Crystal record: Fe3Rh4Si (I4/mmm)

Fe3Rh4Si was modelled from Fe3Co4Si (I4/mmm) by replacing Co by Ir, then replacing Ir by Rh.

The geometry is from r2SCAN (500 eV cutoff) under symmetry constraints. Values from the hybrid HSE06, PBEsol and the machine-learned potential PET-OMat-S follow a separate relaxation.

Computing times, on virtual CPUs of a shared AMD EPYC server
Method | k-points | One run
r2SCAN | 8×8×3 | 2 min on 2 CPUs
PBEsol | 8×8×3 | 96 s on 1 CPU
r2SCAN (second run) | 8×8×3 | 54 s on 2 CPUs
HSE06 | 8×8×3 | 82 s on 16 CPUs
HISS | 8×8×3 | 68 s on 16 CPUs
PET-OMat-S | n/a | under 1 s on 1 CPU
PBEsol+DMFT (w2dynamics) | 10×10×10 | not given
One run is the wall time to compute the 16-atom cell from scratch, at fixed geometry with those k-points, plus any analysis of its bands, orbitals and charges, which differs between methods. DMFT's k-points and times are for primitive cells, which can have fewer atoms, and one run covers its bands and all the iterations of its loop.

r2SCAN tends to overstate a metal's moments. HSE06 tends to make a metal's bands too wide and its moments too large, so a GGA is often nearer to measurement. The density of states is a broadened average over interpolated bands, and can be 20% or more from the value at the Fermi level itself. Bulk Fe3Rh4Si was computed with one antiparallel order, which can lower its symmetry. At its relaxed geometry under PBEsol, the parallel order ends about 75 meV per magnetic atom higher, and no other order was tried.

Formation energy (eV/atom): r2SCAN gives −0.402, HSE06 gives −0.659, PBEsol gives −0.275, PET-OMat-S gives −0.273
Volume per atom (Å³): r2SCAN gives 13.06, HSE06 gives 13.12, PBEsol gives 12.70, PET-OMat-S gives 13.35
Bulk modulus (GPa): PET-OMat-S gives 194
Density of states within 0.4 eV of E_F (states/eV per atom): r2SCAN gives 0.60, HSE06 gives 0.27, PBEsol gives 0.77

It has no band gap in r2SCAN, and the states at the Fermi level are mainly Fe d and Rh d. It has none in HSE06 or HISS either. Dynamical mean-field theory (PBEsol+DMFT in w2dynamics; U = 6.6 eV and J = 0.82 eV on Fe d; U = 4.5 eV and J = 0.67 eV on Rh d) describes the paramagnet at 600 K. Such results depend on U and J. The paramagnet is a bad metal, in which d electrons of Fe scatter too strongly to form quasiparticles, so it has no mass enhancement. It has unscreened d moments of up to 2.8 μB.

At 0 K, PET-OMat-S finds no imaginary vibration in a supercell of 64 atoms.

The crystal is tetragonal (I4/mmm). Its 16-atom cell in POSCAR format:
Fe3Rh4Si
1.0
0 -4.082 0
4.082 0 0
0 0 12.5437
Si Fe Rh
2 6 8
Direct
0.5 0.5 0
0 0 0.5
0 0 0
0.5 0.5 0.7488
0 0 0.7512
0.5 0.5 0.5
0 0 0.2488
0.5 0.5 0.2512
0 0.5 0.6183
0.5 0 0.8817
0.5 0 0.6183
0 0.5 0.8817
0.5 0 0.1183
0 0.5 0.3817
0 0.5 0.1183
0.5 0 0.3817